Pb2Ge2SeS2Te3 (Cm)

This crystal was built from Pb2Si2Se3Te3 (Cm; itself made from Sb2Te3 by substitution) by replacing Si by Ge, then replacing 66.7% of the Se by S in an ordered pattern.

The DFT code relaxed the cell in LDA, with the DFT code's soft PAW datasets, plane waves to 420 eV, Gaussian smearing of 0.1 eV. That geometry also served for r2SCAN. A copy was also relaxed with the machine-learned potential PET-MAD-S 1.6.

Computing times, on virtual CPUs of a shared Intel Xeon (Granite Rapids) server
Method | k-points | One run
LDA | 7×4×7 | 2.8 min on 2 CPUs
r2SCAN | 7×4×7 | 4.4 min on 1 CPU
PET-MAD-S 1.6 | n/a | under 1 s on 1 CPU
One run is the wall time to compute the 10-atom cell from scratch, at fixed geometry with those k-points, plus any analysis of its bands, orbitals and charges, which differs between methods.

The cell's proportions changed by 30% as it relaxed. A machine-learned potential finds that this structure, once disturbed, distorts and gains at least 63 meV per atom. The density of states is a broadened average over interpolated bands, and can be 20% or more from the value at the Fermi level itself. The formation energy's elemental references include the S8 molecule.

Monoclinic, Cm (No. 8), with a = 20.719 Å, b = 3.534 Å, c = 7.180 Å, β = 98.5°
Ge 2a (0.3930, 0, 0.846), 2a (0.1292, 0, 0.663)
S 2a (0.1757, 0, 0.391), 2a (0.9687, 0, 0.969)
Se 2a (0.6855, 0, 0.869)
Te 2a (0.3064, 0, 0.095), 2a (0.8169, 0, 0.603), 2a (0.5208, 0, 0.556)
Pb 2a (0.9116, 0, 0.318), 2a (0.5920, 0, 0.189)

At 0 K, PET-MAD-S 1.6 finds it unstable, with imaginary vibration at the zone centre (down to 95i cm⁻¹).

Property | LDA | PET-MAD-S 1.6 | r2SCAN
Formation energy (eV/atom) | −0.155 | −0.191 | n/a
Volume per atom (Å³) | 26.00 | 29.30 | n/a
Density of states within 0.4 eV of E_F (states/eV per atom) | 0.41 | n/a | 0.36

It has no band gap in LDA.